Relaxed structures: InGa3Te3S

Biaxial strain was applied to InGa3Te3S in the (0001) plane. Positive strain is tensile. Indices refer to the conventional cell of the ordered crystal (P3m1). The atoms and the rest of the lattice relaxed, so that the only stress is the imposed one.

InGa3Te3S (P3m1), relaxed in SCAN+rVV10 (VASP):
{"group": "P3m1", "cell": {"a": 4.02, "c": 16.849}, "sites": [["Ga", "1a", 0, 0, 0.6716], ["Ga", "1a", 0, 0, 0.8154], ["Ga", "1c", "2/3", "1/3", 0.1824], ["In", "1c", "2/3", "1/3", 0.3362], ["S", "1a", 0, 0, 0.4003], ["Te", "1a", 0, 0, 0.1062], ["Te", "1c", "2/3", "1/3", 0.5961], ["Te", "1c", "2/3", "1/3", 0.892]]}

InGa3Te3S (P3m1), relaxed in HSE06+D3 (VASP):
{"group": "P3m1", "cell": {"a": 4.03, "c": 17.048}, "sites": [["Ga", "1a", 0, 0, 0.6735], ["Ga", "1a", 0, 0, 0.8168], ["Ga", "1c", "2/3", "1/3", 0.1809], ["In", "1c", "2/3", "1/3", 0.335], ["S", "1a", 0, 0, 0.3971], ["Te", "1a", 0, 0, 0.106], ["Te", "1c", "2/3", "1/3", 0.5991], ["Te", "1c", "2/3", "1/3", 0.8917]]}

InGa3Te3S (P3m1), -2% biaxial strain in the (0001) plane, relaxed in r2SCAN+D3(BJ) (our DFT code):
{"group": "P3m1", "cell": {"a": 3.946, "c": 16.978}, "sites": [["Ga", "1a", 0, 0, 0.6736], ["Ga", "1a", 0, 0, 0.8161], ["Ga", "1c", "2/3", "1/3", 0.1809], ["In", "1c", "2/3", "1/3", 0.3346], ["S", "1a", 0, 0, 0.4009], ["Te", "1a", 0, 0, 0.1036], ["Te", "1c", "2/3", "1/3", 0.5968], ["Te", "1c", "2/3", "1/3", 0.8935]]}

InGa3Te3S (P3m1), -2% biaxial strain in the (0001) plane, relaxed in rVV10 (our DFT code):
{"group": "P3m1", "cell": {"a": 4.035, "c": 16.926}, "sites": [["Ga", "1a", 0, 0, 0.6718], ["Ga", "1a", 0, 0, 0.8176], ["Ga", "1c", "2/3", "1/3", 0.1794], ["In", "1c", "2/3", "1/3", 0.3367], ["S", "1a", 0, 0, 0.4039], ["Te", "1a", 0, 0, 0.1004], ["Te", "1c", "2/3", "1/3", 0.5932], ["Te", "1c", "2/3", "1/3", 0.897]]}

InGa3Te3S (P3m1), -2% biaxial strain in the (0001) plane, relaxed in SCAN+rVV10 (VASP):
{"group": "P3m1", "cell": {"a": 3.943, "c": 16.956}, "sites": [["Ga", "1a", 0, 0, 0.6734], ["Ga", "1a", 0, 0, 0.8162], ["Ga", "1c", "2/3", "1/3", 0.1815], ["In", "1c", "2/3", "1/3", 0.3345], ["S", "1a", 0, 0, 0.4009], ["Te", "1a", 0, 0, 0.1036], ["Te", "1c", "2/3", "1/3", 0.596], ["Te", "1c", "2/3", "1/3", 0.8939]]}

InGa3Te3S (P3m1), -2% biaxial strain in the (0001) plane, relaxed in HSE06+D3 (VASP):
{"group": "P3m1", "cell": {"a": 3.95, "c": 17.272}, "sites": [["Ga", "1a", 0, 0, 0.6747], ["Ga", "1a", 0, 0, 0.816], ["Ga", "1c", "2/3", "1/3", 0.1815], ["In", "1c", "2/3", "1/3", 0.3334], ["S", "1a", 0, 0, 0.3977], ["Te", "1a", 0, 0, 0.1055], ["Te", "1c", "2/3", "1/3", 0.5991], ["Te", "1c", "2/3", "1/3", 0.8921]]}

InGa3Te3S (P3m1), -1% biaxial strain in the (0001) plane, relaxed in r2SCAN+D3(BJ) (our DFT code):
{"group": "P3m1", "cell": {"a": 3.987, "c": 16.882}, "sites": [["Ga", "1a", 0, 0, 0.673], ["Ga", "1a", 0, 0, 0.8164], ["Ga", "1c", "2/3", "1/3", 0.1806], ["In", "1c", "2/3", "1/3", 0.3354], ["S", "1a", 0, 0, 0.4005], ["Te", "1a", 0, 0, 0.104], ["Te", "1c", "2/3", "1/3", 0.5968], ["Te", "1c", "2/3", "1/3", 0.8932]]}

InGa3Te3S (P3m1), -1% biaxial strain in the (0001) plane, relaxed in rVV10 (our DFT code):
{"group": "P3m1", "cell": {"a": 4.076, "c": 16.822}, "sites": [["Ga", "1a", 0, 0, 0.6712], ["Ga", "1a", 0, 0, 0.8181], ["Ga", "1c", "2/3", "1/3", 0.1791], ["In", "1c", "2/3", "1/3", 0.3375], ["S", "1a", 0, 0, 0.4035], ["Te", "1a", 0, 0, 0.1006], ["Te", "1c", "2/3", "1/3", 0.5933], ["Te", "1c", "2/3", "1/3", 0.8969]]}

InGa3Te3S (P3m1), -1% biaxial strain in the (0001) plane, relaxed in SCAN+rVV10 (VASP):
{"group": "P3m1", "cell": {"a": 3.983, "c": 16.874}, "sites": [["Ga", "1a", 0, 0, 0.6738], ["Ga", "1a", 0, 0, 0.8172], ["Ga", "1c", "2/3", "1/3", 0.1806], ["In", "1c", "2/3", "1/3", 0.3345], ["S", "1a", 0, 0, 0.3995], ["Te", "1a", 0, 0, 0.1033], ["Te", "1c", "2/3", "1/3", 0.5969], ["Te", "1c", "2/3", "1/3", 0.8941]]}

InGa3Te3S (P3m1), -1% biaxial strain in the (0001) plane, relaxed in HSE06+D3 (VASP):
{"group": "P3m1", "cell": {"a": 3.99, "c": 17.13}, "sites": [["Ga", "1a", 0, 0, 0.6741], ["Ga", "1a", 0, 0, 0.8166], ["Ga", "1c", "2/3", "1/3", 0.181], ["In", "1c", "2/3", "1/3", 0.3342], ["S", "1a", 0, 0, 0.3975], ["Te", "1a", 0, 0, 0.1055], ["Te", "1c", "2/3", "1/3", 0.5989], ["Te", "1c", "2/3", "1/3", 0.8922]]}

InGa3Te3S (P3m1), +1% biaxial strain in the (0001) plane, relaxed in r2SCAN+D3(BJ) (our DFT code):
{"group": "P3m1", "cell": {"a": 4.067, "c": 16.682}, "sites": [["Ga", "1a", 0, 0, 0.6717], ["Ga", "1a", 0, 0, 0.8171], ["Ga", "1c", "2/3", "1/3", 0.1802], ["In", "1c", "2/3", "1/3", 0.3371], ["S", "1a", 0, 0, 0.3997], ["Te", "1a", 0, 0, 0.1047], ["Te", "1c", "2/3", "1/3", 0.5968], ["Te", "1c", "2/3", "1/3", 0.8926]]}

InGa3Te3S (P3m1), +1% biaxial strain in the (0001) plane, relaxed in rVV10 (our DFT code):
{"group": "P3m1", "cell": {"a": 4.158, "c": 16.592}, "sites": [["Ga", "1a", 0, 0, 0.6697], ["Ga", "1a", 0, 0, 0.8191], ["Ga", "1c", "2/3", "1/3", 0.1784], ["In", "1c", "2/3", "1/3", 0.3394], ["S", "1a", 0, 0, 0.4029], ["Te", "1a", 0, 0, 0.101], ["Te", "1c", "2/3", "1/3", 0.593], ["Te", "1c", "2/3", "1/3", 0.8966]]}

InGa3Te3S (P3m1), +1% biaxial strain in the (0001) plane, relaxed in HSE06+D3 (VASP):
{"group": "P3m1", "cell": {"a": 4.071, "c": 16.93}, "sites": [["Ga", "1a", 0, 0, 0.6726], ["Ga", "1a", 0, 0, 0.817], ["Ga", "1c", "2/3", "1/3", 0.1807], ["In", "1c", "2/3", "1/3", 0.336], ["S", "1a", 0, 0, 0.3971], ["Te", "1a", 0, 0, 0.1064], ["Te", "1c", "2/3", "1/3", 0.5988], ["Te", "1c", "2/3", "1/3", 0.8914]]}

InGa3Te3S (P3m1), +2% biaxial strain in the (0001) plane, relaxed in r2SCAN+D3(BJ) (our DFT code):
{"group": "P3m1", "cell": {"a": 4.107, "c": 16.577}, "sites": [["Ga", "1a", 0, 0, 0.671], ["Ga", "1a", 0, 0, 0.8175], ["Ga", "1c", "2/3", "1/3", 0.1799], ["In", "1c", "2/3", "1/3", 0.338], ["S", "1a", 0, 0, 0.3994], ["Te", "1a", 0, 0, 0.1051], ["Te", "1c", "2/3", "1/3", 0.5968], ["Te", "1c", "2/3", "1/3", 0.8923]]}

InGa3Te3S (P3m1), +2% biaxial strain in the (0001) plane, relaxed in rVV10 (our DFT code):
{"group": "P3m1", "cell": {"a": 4.199, "c": 16.478}, "sites": [["Ga", "1a", 0, 0, 0.6689], ["Ga", "1a", 0, 0, 0.8195], ["Ga", "1c", "2/3", "1/3", 0.1781], ["In", "1c", "2/3", "1/3", 0.3404], ["S", "1a", 0, 0, 0.4026], ["Te", "1a", 0, 0, 0.1013], ["Te", "1c", "2/3", "1/3", 0.5928], ["Te", "1c", "2/3", "1/3", 0.8964]]}

InGa3Te3S (P3m1), +2% biaxial strain in the (0001) plane, relaxed in HSE06+D3 (VASP):
{"group": "P3m1", "cell": {"a": 4.111, "c": 16.853}, "sites": [["Ga", "1a", 0, 0, 0.6718], ["Ga", "1a", 0, 0, 0.817], ["Ga", "1c", "2/3", "1/3", 0.1809], ["In", "1c", "2/3", "1/3", 0.337], ["S", "1a", 0, 0, 0.3967], ["Te", "1a", 0, 0, 0.1073], ["Te", "1c", "2/3", "1/3", 0.5987], ["Te", "1c", "2/3", "1/3", 0.8906]]}

InGa3Te3S (P3m1), +2% biaxial strain in the (0001) plane, other dimensions held, relaxed in r2SCAN+D3(BJ) (our DFT code):
{"group": "P3m1", "cell": {"a": 4.107, "c": 16.784}, "sites": [["Ga", "1a", 0, 0, 0.6718], ["Ga", "1a", 0, 0, 0.8167], ["Ga", "1c", "2/3", "1/3", 0.1808], ["In", "1c", "2/3", "1/3", 0.3372], ["S", "1a", 0, 0, 0.398], ["Te", "1a", 0, 0, 0.1066], ["Te", "1c", "2/3", "1/3", 0.5982], ["Te", "1c", "2/3", "1/3", 0.8908]]}

InGa3Te3S (P3m1), +2% biaxial strain in the (0001) plane, other dimensions held, relaxed in rVV10 (our DFT code):
{"group": "P3m1", "cell": {"a": 4.199, "c": 16.71}, "sites": [["Ga", "1a", 0, 0, 0.6698], ["Ga", "1a", 0, 0, 0.8187], ["Ga", "1c", "2/3", "1/3", 0.1788], ["In", "1c", "2/3", "1/3", 0.3394], ["S", "1a", 0, 0, 0.4011], ["Te", "1a", 0, 0, 0.1027], ["Te", "1c", "2/3", "1/3", 0.5944], ["Te", "1c", "2/3", "1/3", 0.8949]]}

InGa3Te3S (P3m1), +2% biaxial strain in the (0001) plane, other dimensions held, relaxed in SCAN+rVV10 (VASP):
{"group": "P3m1", "cell": {"a": 4.104, "c": 16.744}, "sites": [["Ga", "1a", 0, 0, 0.6716], ["Ga", "1a", 0, 0, 0.8172], ["Ga", "1c", "2/3", "1/3", 0.1812], ["In", "1c", "2/3", "1/3", 0.3363], ["S", "1a", 0, 0, 0.3978], ["Te", "1a", 0, 0, 0.1066], ["Te", "1c", "2/3", "1/3", 0.5975], ["Te", "1c", "2/3", "1/3", 0.8919]]}

InGa3Te3S (P3m1), +2% biaxial strain in the (0001) plane, other dimensions held, relaxed in HSE06+D3 (VASP):
{"group": "P3m1", "cell": {"a": 4.111, "c": 17.043}, "sites": [["Ga", "1a", 0, 0, 0.6723], ["Ga", "1a", 0, 0, 0.816], ["Ga", "1c", "2/3", "1/3", 0.1818], ["In", "1c", "2/3", "1/3", 0.3364], ["S", "1a", 0, 0, 0.3956], ["Te", "1a", 0, 0, 0.109], ["Te", "1c", "2/3", "1/3", 0.6], ["Te", "1c", "2/3", "1/3", 0.8888]]}
